Relaxed structures: K2CoF4

Films of K2CoF4 with (001) faces were cut to different thicknesses. Each has the bulk's composition, and bare surfaces. The in-plane lattice was held at the bulk's, and all atoms relaxed.

K2CoF4 (I4/mmm), spin-polarized, relaxed in r2SCAN (VASP):
{"group": "I4/mmm", "cell": {"a": 4.049, "c": 12.977}, "sites": [["Co", "2a", 0, 0, 0], ["F", "4c", 0, 0.5, 0], ["F", "4e", 0, 0, 0.1549], ["K", "4e", 0, 0, 0.356]]}

K2CoF4 (I4/mmm), spin-polarized, relaxed in LDA (SIESTA):
{"group": "I4/mmm", "cell": {"a": 3.927, "c": 12.778}, "sites": [["Co", "2a", 0, 0, 0], ["F", "4c", 0, 0.5, 0], ["F", "4e", 0, 0, 0.1573], ["K", "4e", 0, 0, 0.3549]]}

The (001) surface of K2CoF4 (I4/mmm), 6.5 Å film, spin-polarized, relaxed in r2SCAN (VASP):
7
Lattice="4.0488 0 0 0 4.0488 0 0 0 17.0674" pbc="T T F"
F 2.024 2.024 6.532
K 0 0 6.666
F 2.024 0 8.534
F 0 2.024 8.534
Co 2.024 2.024 8.534
K 0 0 10.401
F 2.024 2.024 10.535

The (001) surface of K2CoF4 (I4/mmm), 6.5 Å film, spin-polarized, relaxed in PBEsol (GPAW):
7
Lattice="4.019 0 0 0 4.019 0 0 0 17.0674" pbc="T T F"
F 2.01 2.01 6.51
K 0 0 6.651
F 2.01 0 8.534
F 0 2.01 8.534
Co 2.01 2.01 8.534
K 0 0 10.417
F 2.01 2.01 10.558

The (001) surface of K2CoF4 (I4/mmm), 6.5 Å film, spin-polarized, relaxed in LDA (SIESTA):
7
Lattice="3.9271 0 0 0 3.9271 0 0 0 17.0674" pbc="T T F"
F 1.964 1.964 6.537
K 0 0 6.689
F 1.964 0 8.534
F 0 1.964 8.534
Co 1.964 1.964 8.534
K 0 0 10.379
F 1.964 1.964 10.531

The (001) surface of K2CoF4 (I4/mmm), 13.0 Å film, spin-polarized, relaxed in r2SCAN (VASP):
14
Lattice="4.0488 0 0 0 4.0488 0 0 0 23.5895" pbc="T T F"
F 2.024 2.024 6.532
K 0 0 6.673
F 2.024 0 8.534
F 0 2.024 8.534
Co 2.024 2.024 8.53
K 0 0 10.418
F 2.024 2.024 10.548
F 0 0 13.042
K 2.024 2.024 13.172
Co 0 0 15.06
F 2.024 0 15.056
F 0 2.024 15.056
K 2.024 2.024 16.916
F 0 0 17.057

The (001) surface of K2CoF4 (I4/mmm), 13.0 Å film, spin-polarized, relaxed in PBEsol (GPAW):
14
Lattice="4.019 0 0 0 4.019 0 0 0 23.5895" pbc="T T F"
F 2.01 2.01 6.499
K 0 0 6.644
F 2.01 0 8.522
F 0 2.01 8.522
Co 2.01 2.01 8.519
K 0 0 10.424
F 2.01 2.01 10.558
F 0 0 13.031
K 2.01 2.01 13.165
Co 0 0 15.071
F 2.01 0 15.068
F 0 2.01 15.068
K 2.01 2.01 16.945
F 0 0 17.091

The (001) surface of K2CoF4 (I4/mmm), 13.0 Å film, spin-polarized, relaxed in LDA (SIESTA):
14
Lattice="3.9271 0 0 0 3.9271 0 0 0 23.5895" pbc="T T F"
F 1.964 1.964 6.599
K 0 0 6.756
F 1.964 0 8.594
F 0 1.964 8.594
Co 1.964 1.964 8.591
K 0 0 10.457
F 1.964 1.964 10.607
F 0 0 12.983
K 1.964 1.964 13.132
Co 0 0 14.998
F 1.964 0 14.995
F 0 1.964 14.995
K 1.964 1.964 16.834
F 0 0 16.991

The (001) surface of K2CoF4 (I4/mmm), 19.6 Å film, spin-polarized, relaxed in r2SCAN (VASP):
21
Lattice="4.0488 0 0 0 4.0488 0 0 0 30.1117" pbc="T T F"
F 2.024 2.024 6.548
K 0 0 6.687
F 2.024 0 8.547
F 0 2.024 8.547
Co 2.024 2.024 8.545
K 0 0 10.426
F 2.024 2.024 10.559
F 0 0 13.041
K 2.024 2.024 13.182
Co 0 0 15.056
F 2.024 0 15.056
F 0 2.024 15.056
K 2.024 2.024 16.93
F 0 0 17.07
F 2.024 2.024 19.553
K 0 0 19.685
F 2.024 0 21.565
F 0 2.024 21.565
Co 2.024 2.024 21.567
K 0 0 23.425
F 2.024 2.024 23.564

The (001) surface of K2CoF4 (I4/mmm), 19.6 Å film, spin-polarized, relaxed in PBEsol (GPAW):
21
Lattice="4.019 0 0 0 4.019 0 0 0 30.1117" pbc="T T F"
F 2.01 2.01 6.489
K 0 0 6.635
F 2.01 0 8.511
F 0 2.01 8.511
Co 2.01 2.01 8.509
K 0 0 10.416
F 2.01 2.01 10.547
F 0 0 13.018
K 2.01 2.01 13.16
Co 0 0 15.056
F 2.01 0 15.056
F 0 2.01 15.056
K 2.01 2.01 16.952
F 0 0 17.094
F 2.01 2.01 19.565
K 0 0 19.696
F 2.01 0 21.6
F 0 2.01 21.6
Co 2.01 2.01 21.603
K 0 0 23.477
F 2.01 2.01 23.623

The (001) surface of K2CoF4 (I4/mmm), 19.6 Å film, spin-polarized, relaxed in LDA (SIESTA):
21
Lattice="3.9271 0 0 0 3.9271 0 0 0 30.1117" pbc="T T F"
F 1.964 1.964 6.668
K 0 0 6.825
F 1.964 0 8.662
F 0 1.964 8.662
Co 1.964 1.964 8.66
K 0 0 10.526
F 1.964 1.964 10.674
F 0 0 13.044
K 1.964 1.964 13.202
Co 0 0 15.056
F 1.964 0 15.056
F 0 1.964 15.056
K 1.964 1.964 16.91
F 0 0 17.067
F 1.964 1.964 19.438
K 0 0 19.586
F 1.964 0 21.449
F 0 1.964 21.449
Co 1.964 1.964 21.452
K 0 0 23.287
F 1.964 1.964 23.444
